Computed properties of CaPb2BrCl5 (Cm)

CaPb2BrCl5 was built from CaPb2Br6 (C2/m) by replacing 83.3% of the Br by Cl in an ordered pattern.

The geometry is from r2SCAN+rVV10 (our DFT code, 500 eV cutoff) under symmetry constraints. Single-point runs followed with the hybrid HSE06 (VASP). Values from rVV10 (our DFT code) follow a separate relaxation.

Computing times, on virtual CPUs of a shared AMD EPYC server
Method | k-points | One run
r2SCAN+rVV10 (our DFT code) | 6×3×6 | 98 s on 1 CPU
rVV10 (our DFT code) | 6×3×6 | 66 s on 1 CPU
r2SCAN (VASP) | 6×3×6 | not given
TASK (VASP) | 6×3×6 | not given
r2SCAN50 (VASP) | 3×2×3 | not given
HSE06 (VASP) | 3×2×3 | not given
One run is the wall time to compute the 9-atom cell from scratch, at fixed geometry with those k-points, plus any analysis of its bands, orbitals and charges, which differs between methods.

Spin-orbit coupling is left out of the properties listed below, though the crystal holds Pb. The formation energy's elemental references include the Br2 molecule.

The crystal is monoclinic (Cm). Its primitive cell in POSCAR format:
CaPb2BrCl5
1.0
0 4.2874 0
-0.4599 0 7.4754
8.2291 -2.1437 0.8622
Ca Cl Br Pb
1 5 1 2
Direct
0.0017 0.984 0.0033
0.165 0.0009 0.3299
0.8378 0.9987 0.6756
0.1583 0.5216 0.3166
0.8419 0.4846 0.6838
0.4866 0.7569 0.9733
0.5089 0.2498 0.0178
0.3128 0.7264 0.6257
0.687 0.2773 0.374

Band gap (eV): r2SCAN+rVV10 gives 4.15, HSE06 gives 4.81, rVV10 gives 3.49
Formation energy (eV/atom): r2SCAN+rVV10 gives −1.838, rVV10 gives −1.746
Volume per atom (Å³): r2SCAN+rVV10 gives 29.49, rVV10 gives 29.92
Bulk modulus (GPa): rVV10 gives 24

In r2SCAN+rVV10 the gap is indirect; the valence edge is mainly Cl p and Br p; the conduction edge is mainly Pb p. r2SCAN50 typically makes a semiconductor's gap 2.2 eV too wide. The hybrid r2SCAN50 in the program VASP disagrees on the band gap, giving 7.28 eV.

At 0 K, r2SCAN+rVV10 finds no imaginary vibration at the zone centre.